Relaxed structures: AlAs

Biaxial strain was applied to AlAs in the (10-10) plane. Positive strain is tensile. The atoms and the rest of the lattice relaxed, so that the only stress is the imposed one.

AlAs (P63mc), -1% biaxial strain in the (10-10) plane, relaxed in PBEsol (GPAW):
{"group": "Cmc2_1", "cell": {"a": 3.971, "b": 6.995, "c": 6.527}, "sites": [["Al", "4a", 0, 0.3327, 0.9999], ["As", "4a", 0, 0.336, 0.6241]]}

AlAs (P63mc), -2% biaxial strain in the (10-10) plane, relaxed in PBEsol (GPAW):
{"group": "Cmc2_1", "cell": {"a": 3.93, "b": 7.046, "c": 6.461}, "sites": [["Al", "4a", 0, 0.3319, 0.0006], ["As", "4a", 0, 0.3388, 0.6234]]}

AlAs (P63mc), -3% biaxial strain in the (10-10) plane, relaxed in PBEsol (GPAW):
{"group": "Cmc2_1", "cell": {"a": 3.89, "b": 7.1, "c": 6.395}, "sites": [["Al", "4a", 0, 0.3307, 0.0014], ["As", "4a", 0, 0.342, 0.6226]]}

AlAs (P63mc), -3% biaxial strain in the (10-10) plane, other dimensions held, relaxed in PBEsol (GPAW):
{"group": "Cmc2_1", "cell": {"a": 3.89, "b": 6.947, "c": 6.395}, "sites": [["Al", "4a", 0, 0.3314, 0.0005], ["As", "4a", 0, 0.3391, 0.6235]]}
